Computed properties of ZrNi3Si2 (P6/mmm)

ZrNi3Si2 was modelled from ZrCo3Si2 (P6/mmm) by replacing Co by Ni.

How was it computed?
Structure relaxed by PBEsol in our DFT code. Relaxed separately: the hybrid HSE06 (our DFT code), the machine-learned potential PET-OMat-S and r2SCAN (our DFT code).

Computing times, on virtual CPUs of a shared AMD EPYC server
Method | k-points | One run
PBEsol (our DFT code) | 9×9×11 | 39 s on 1 CPU
r2SCAN (our DFT code) | 9×9×11 | 37 s on 1 CPU
HSE06 (our DFT code) | 7×7×9 | 36 s on 8 CPUs
HISS (our DFT code) | 7×7×9 | 37 s on 8 CPUs
RPA@r2SCAN (VASP) | n/a | not given
PET-OMat-S | n/a | under 1 s on 1 CPU
One run is the wall time to compute the 6-atom cell from scratch, at fixed geometry with those k-points, plus any analysis of its bands, orbitals and charges, which differs between methods. The RPA's time for a cell covers about twenty starts of its program, on the primitive cell and several k-meshes, which count as one run.

HSE06 tends to make a metal's bands too wide and its moments too large, so a GGA is often nearer to measurement. The density of states is a broadened average over interpolated bands, and can be 20% or more from the value at the Fermi level itself. The spins were started parallel, and another order may lie lower.

What does the calculation predict?
Formation energy (eV/atom): PBEsol gives −0.739, PET-OMat-S gives −0.665
Spin moment per atom (μB): PBEsol gives 0.12, HSE06 gives 0.30, r2SCAN gives 0.29
Volume per atom (Å³): PBEsol gives 12.75, PET-OMat-S gives 13.12
Bulk modulus (GPa): PBEsol gives 196, PET-OMat-S gives 182
Density of states at E_F (states/eV per atom): PBEsol gives 1.01, HSE06 gives 0.22, r2SCAN gives 0.41
Shear modulus (GPa): PBEsol gives 98, PET-OMat-S gives 80

It has no band gap in PBEsol, and the states at the Fermi level are mainly Ni d and Zr d. It has none in HSE06 or HISS either.

What is known of its stability?
At 0 K, PBEsol finds no imaginary vibration at the zone centre. The RPA's numerical error is about 5 meV per atom in a crystal with a clear gap and 15 in one without, or at times three times that, so it doesn't resolve smaller differences. Its formation energies count from magnetic elements whose own energies can be 0.1 to 0.2 eV per atom off. In RPA@r2SCAN (VASP), at the PBEsol geometry and so with some strain energy, this crystal's formation energy from the elements is −0.592 eV/atom.

Where are the atoms?
The crystal is hexagonal (P6/mmm). Its primitive cell in JSON:
{"lattice_angstrom": [[4.9457, 0.0, 0.0], [-2.4728, 4.2831, 0.0], [0.0, 0.0, 3.6128]], "species": ["Si", "Si", "Ni", "Ni", "Ni", "Zr"], "fractional": [[0.3333, 0.6667, 0.0], [0.6667, 0.3333, 0.0], [0.5, 0.0, 0.5], [0.5, 0.5, 0.5], [0.0, 0.5, 0.5], [0.0, 0.0, 0.0]]}